Relaxed structures: NaAuPbTe2

In NaAuPbTe2, a fraction x of the Na atoms was replaced by Li. Every composition used one cell of 10 atoms with 2 of these sites, and the atoms and the lattice relaxed.

NaAuPbTe2 (P2/c), relaxed in PBEsol (our DFT code):
{"group": "P2/c", "cell": {"a": 7.811, "b": 4.862, "c": 8.341, "beta": 100.43}, "sites": [["Au", "2a", 0, 0, 0], ["Na", "2e", 0, 0.4913, 0.75], ["Pb", "2f", 0.5, 0.1736, 0.25], ["Te", "4g", 0.2853, 0.2809, 0.545]]}

NaAuPbTe2 (P2/c), relaxed in optB86b-vdW (VASP):
{"group": "P2/c", "cell": {"a": 7.905, "b": 4.885, "c": 8.337, "beta": 100.32}, "sites": [["Au", "2a", 0, 0, 0], ["Na", "2e", 0, 0.491, 0.75], ["Pb", "2f", 0.5, 0.1685, 0.25], ["Te", "4g", 0.2834, 0.2868, 0.5444]]}

NaAuPbTe2 (P2/c), relaxed in optB88-vdW (CP2K):
{"group": "P2/c", "cell": {"a": 8.074, "b": 4.976, "c": 8.439, "beta": 99.15}, "sites": [["Au", "2a", 0, 0, 0], ["Na", "2e", 0, 0.489, 0.25], ["Pb", "2f", 0.5, 0.1618, 0.25], ["Te", "4g", 0.2813, 0.2832, 0.5488]]}

NaLiAu2Pb2Te4 (P2), relaxed in PBEsol (our DFT code):
{"group": "P2", "cell": {"a": 7.724, "b": 4.798, "c": 8.107, "beta": 102.43}, "sites": [["Au", "2e", 0.0063, 0.9986, 0.6862], ["Li", "1b", 0, 0.4918, 0.5], ["Na", "1a", 0, 0.6039, 0], ["Pb", "1c", 0.5, 0.1372, 0], ["Pb", "1d", 0.5, 0.8215, 0.5], ["Te", "2e", 0.2689, 0.2936, 0.289], ["Te", "2e", 0.2836, 0.6806, 0.7796]]}

NaLiAu2Pb2Te4 (P2), relaxed in optB86b-vdW (VASP):
{"group": "P2", "cell": {"a": 7.83, "b": 4.826, "c": 8.132, "beta": 102.27}, "sites": [["Au", "2e", 0.0063, 0.9994, 0.6942], ["Li", "1b", 0, 0.491, 0.5], ["Na", "1a", 0, 0.597, 0], ["Pb", "1c", 0.5, 0.1344, 0], ["Pb", "1d", 0.5, 0.8287, 0.5], ["Te", "2e", 0.269, 0.2976, 0.288], ["Te", "2e", 0.2821, 0.6774, 0.7792]]}

NaLiAu2Pb2Te4 (P2), relaxed in optB88-vdW (CP2K):
{"group": "P2", "cell": {"a": 8.037, "b": 4.906, "c": 8.241, "beta": 102.09}, "sites": [["Au", "2e", 0.0055, 0.9986, 0.6966], ["Li", "1b", 0, 0.4892, 0.5], ["Na", "1a", 0, 0.5946, 0], ["Pb", "1c", 0.5, 0.1295, 0], ["Pb", "1d", 0.5, 0.8335, 0.5], ["Te", "2e", 0.2674, 0.2952, 0.288], ["Te", "2e", 0.2801, 0.6828, 0.7796]]}

LiAuPbTe2 (P2/c), relaxed in PBEsol (our DFT code):
{"group": "P2/c", "cell": {"a": 7.665, "b": 4.727, "c": 7.946, "beta": 100.53}, "sites": [["Au", "2a", 0, 0, 0], ["Li", "2e", 0, 0.4789, 0.75], ["Pb", "2f", 0.5, 0.1323, 0.25], ["Te", "4g", 0.2719, 0.3301, 0.5346]]}
